Relaxed structures: Nb3Co8Pt

In Nb3Co8Pt at 12 GPa, every Pt atom was replaced by Ni or Ag. Each began in the structure of Nb3Co8Pt, and the atoms and the lattice relaxed at 12 GPa within its symmetry.

Nb3Co8Pt (P3m1), at 12 GPa, spin-polarized, relaxed in PBEsol (VASP):
{"group": "P3m1", "cell": {"a": 4.603, "c": 7.53}, "sites": [["Co", "1c", "2/3", "1/3", 0.4463], ["Co", "1c", "2/3", "1/3", 0.9501], ["Co", "3d", 0.005, 0.5025, 0.2016], ["Co", "3d", 0.3308, 0.1654, 0.6972], ["Nb", "1a", 0, 0, 0.0029], ["Nb", "1a", 0, 0, 0.3766], ["Nb", "1b", "1/3", "2/3", 0.5373], ["Pt", "1b", "1/3", "2/3", 0.8961]]}

Nb3Co8Ni (P3m1), at 12 GPa, spin-polarized, relaxed in PBEsol (VASP):
{"group": "P3m1", "cell": {"a": 4.572, "c": 7.456}, "sites": [["Co", "1c", "2/3", "1/3", 0.4446], ["Co", "1c", "2/3", "1/3", 0.949], ["Co", "3d", 0.0075, 0.5038, 0.1974], ["Co", "3d", 0.3309, 0.1655, 0.7005], ["Nb", "1a", 0, 0, 0.3766], ["Nb", "1a", 0, 0, 0.9982], ["Nb", "1b", "1/3", "2/3", 0.5451], ["Ni", "1b", "1/3", "2/3", 0.8983]]}

Nb3Co8Ag (P3m1), at 12 GPa, spin-polarized, relaxed in PBEsol (VASP):
{"group": "P3m1", "cell": {"a": 4.617, "c": 7.541}, "sites": [["Ag", "1b", "1/3", "2/3", 0.8943], ["Co", "1c", "2/3", "1/3", 0.4464], ["Co", "1c", "2/3", "1/3", 0.9499], ["Co", "3d", 0.0053, 0.5027, 0.2029], ["Co", "3d", 0.3295, 0.1648, 0.6962], ["Nb", "1a", 0, 0, 0.0058], ["Nb", "1a", 0, 0, 0.3773], ["Nb", "1b", "1/3", "2/3", 0.5345]]}
